Crystal record: Cu2Au7Zn3 (P-62m)

This crystal was built from Cu3Zn (P-6m2) by replacing 77.8% of the Cu by Au in an ordered pattern.

The geometry is from PBE (Quantum ESPRESSO, 45 Ry cutoff) under symmetry constraints. Values from the machine-learned potential PET-OMAD-S follow a separate relaxation.

Computing times, on virtual CPUs of a shared server
Method | k-points | One run
PBE (Quantum ESPRESSO) | 8×8×4 | 3.3 min on 8 CPUs
PET-OMAD-S | n/a | under 1 s on 1 CPU
One run is the wall time to compute the 12-atom cell from scratch, at fixed geometry with those k-points, plus any analysis of its bands, orbitals and charges, which differs between methods.

The density of states is a broadened average over interpolated bands, and can be 20% or more from the value at the Fermi level itself.

Property | PBE | PET-OMAD-S
Formation energy (eV/atom) | −0.071 | −0.072
Volume per atom (Å³) | 16.28 | 15.48
Bulk modulus (GPa) | n/a | 141
Density of states within 0.4 eV of E_F (states/eV per atom) | 0.31 | n/a

It has no band gap in PBE.

At 0 K, PET-OMAD-S finds no imaginary vibration in a supercell of 48 atoms. Its PBE energy of mixing from Cu3Zn and Au3Zn in the P-6m2 structure is +6 meV/atom.

The crystal is hexagonal (P-62m). Its primitive cell in POSCAR format:
Cu2Au7Zn3
1.0
4.3705 2.5233 0
4.3705 -2.5233 0
0 0 -8.8572
Au Cu Zn
7 2 3
Direct
0.3333 0 0.5
0.3333 0.66 0.7554
0.6733 0 0.7554
0.9933 0.34 0.7554
0.3333 0.66 0.2446
0.6733 0 0.2446
0.9933 0.34 0.2446
0.6667 0.3333 0.5
0 0.6667 0.5
0.3333 0 0
0.6667 0.3333 0
0 0.6667 0